Crystal record: WSO6 (P6/mmm)

This crystal was derived from WMoO6 (P6/mmm; itself made from WO3 by substitution) by replacing Mo by S.

VASP relaxed the cell in LDA, with PBE PAW potentials (O, S, W_sv), a 520 eV cutoff, Gaussian smearing of 0.1 eV. A copy was also relaxed with the machine-learned potential PET-OMat-S.

Computing times, on virtual CPUs of a shared server
Method | k-points | One run
LDA (VASP) | 5×5×4 | 5.2 min on 2 CPUs
PET-OMat-S | n/a | 1 s on 1 CPU
One run is the wall time to compute the 24-atom cell from scratch, at fixed geometry with those k-points, plus any analysis of its bands, orbitals and charges, which differs between methods.

A machine-learned potential finds that this structure, once disturbed, distorts and gains at least 545 meV per atom. The formation energy's elemental references include the S8 molecule.

Hexagonal, P6/mmm (No. 191), with a = 7.039 Å, c = 6.964 Å
O 6l (0.2063, 0.4125, 0), 6i (0, 1/2, 0.272), 6m (0.2012, 0.4023, 1/2)
S 3g (0, 1/2, 1/2)
W 3f (0, 1/2, 0)

W has 6 O at 1.84 to 1.89 Å; S has 6 O at 1.59 to 1.86 Å.

Formation energy (eV/atom): LDA gives −1.406
Volume per atom (Å³): LDA gives 12.45, PET-OMat-S gives 13.20

It has no band gap in LDA.

At 0 K, PET-OMat-S finds it unstable, with imaginary vibration at the zone centre (down to 556i cm⁻¹).